Crystal record: ScTiPt2 (Amm2)

ScTiPt2 was built from ScTaPt2 (Amm2; itself made from ZrSi by substitution) by replacing Ta by Ti.

GPAW relaxed the cell in PBEsol, with GPAW's PBE PAW data sets, plane waves to 550 eV, Gaussian smearing of 0.1 eV. A copy was also relaxed with the machine-learned potential MACE-MPA-0.

Computing times, on virtual CPUs of a shared server
Method | k-points | One run
PBEsol (GPAW) | 8×14×14 | 3.5 min on 8 CPUs
MACE-MPA-0 | n/a | under 1 s on 1 CPU
One run is the wall time to compute the 4-atom cell from scratch, at fixed geometry with those k-points, plus any analysis of its bands, orbitals and charges, which differs between methods.

The density of states is a broadened average over interpolated bands, and can be 20% or more from the value at the Fermi level itself. The Fermi velocity is from interpolated bands, which at times puts it 10 to 20% too low.

The crystal is orthorhombic, Amm2 (No. 38), with a = 4.355 Å, b = 3.083 Å, c = 9.973 Å. Its sites are Sc 2b (1/2, 0, 0.355); Ti 2a (0, 0, 0.643); Pt 2a (0, 0, 0.911), 2b (1/2, 0, 0.092).

Formation energy (eV/atom): PBEsol gives −0.997, MACE-MPA-0 gives −1.027
Volume per atom (Å³): PBEsol gives 16.74, MACE-MPA-0 gives 17.25
Bulk modulus (GPa): MACE-MPA-0 gives 147
Density of states at E_F (states/eV per atom): PBEsol gives 0.77
Mean Fermi velocity (10⁵ m/s): PBEsol gives 3.2

It has no band gap in PBEsol.

At 0 K, MACE-MPA-0 finds no imaginary vibration in a supercell of 64 atoms.